Crystal record: ScAlSb2 (P4/mmm)

This crystal was derived from ScAlN2 (P4/mmm; itself made from ScN by substitution) by replacing N by Sb.

Method
VASP relaxed the cell in PBEsol, with PBE PAW potentials (Al, Sc_sv, Sb), a 520 eV cutoff, Gaussian smearing of 0.1 eV. A copy was also relaxed with the machine-learned potential SevenNet-l3i5, r2SCAN (VASP) and LDA (Quantum ESPRESSO).

Computing times, on virtual CPUs of a shared server
Method | k-points | One run
PBEsol (VASP) | 10×10×7 | not given
LDA (Quantum ESPRESSO) | 10×10×7 | 1.7 min on 2 CPUs
r2SCAN (VASP) | 10×10×7 | not given
HSE06 (VASP) | 6×6×4 | not given
SevenNet-l3i5 | n/a | under 1 s on 1 CPU
One run is the wall time to compute the 4-atom cell from scratch, at fixed geometry with those k-points, plus any analysis of its bands, orbitals and charges, which differs between methods.

A machine-learned potential finds that this structure, once disturbed, distorts and gains at least 55 meV per atom. The density of states is a broadened average over interpolated bands, and can be 20% or more from the value at the Fermi level itself. The Fermi velocity is from interpolated bands, which at times puts it 10 to 20% too low.

Structure
The crystal is tetragonal (P4/mmm). Its primitive cell in extended XYZ format, in Å:
4
Lattice="4.0425 0 0 0 4.0425 0 0 0 5.9314" pbc="T T T"
Sb 0 0 2.966
Sb 2.021 2.021 0
Al 0 0 0
Sc 2.021 2.021 2.966

Properties
Property | Method and value
Formation energy (eV/atom) | PBEsol gives −0.394, SevenNet-l3i5 gives −0.400, r2SCAN gives −0.460, LDA gives −0.429
Volume per atom (Å³) | PBEsol gives 24.23, SevenNet-l3i5 gives 25.27, r2SCAN gives 24.97, LDA gives 23.51
Bulk modulus (GPa) | PBEsol gives 67, SevenNet-l3i5 gives 53
Density of states at E_F (states/eV per atom) | PBEsol gives 0.41, r2SCAN gives 0.35, LDA gives 0.40
Shear modulus (GPa) | PBEsol gives 24, SevenNet-l3i5 gives 16
Debye temperature from elasticity (K) | PBEsol gives 244, SevenNet-l3i5 gives 203
Highest phonon at Γ (cm⁻¹) | PBEsol gives 239, SevenNet-l3i5 gives 202
Mean Fermi velocity (10⁵ m/s) | PBEsol gives 5.6, r2SCAN gives 6.0, LDA gives 5.7

It has no band gap in PBEsol, and the states at the Fermi level are mainly Sb p and Sc d.

Stability
At 0 K, PBEsol finds it unstable, with imaginary vibration at the zone centre (down to 76i cm⁻¹).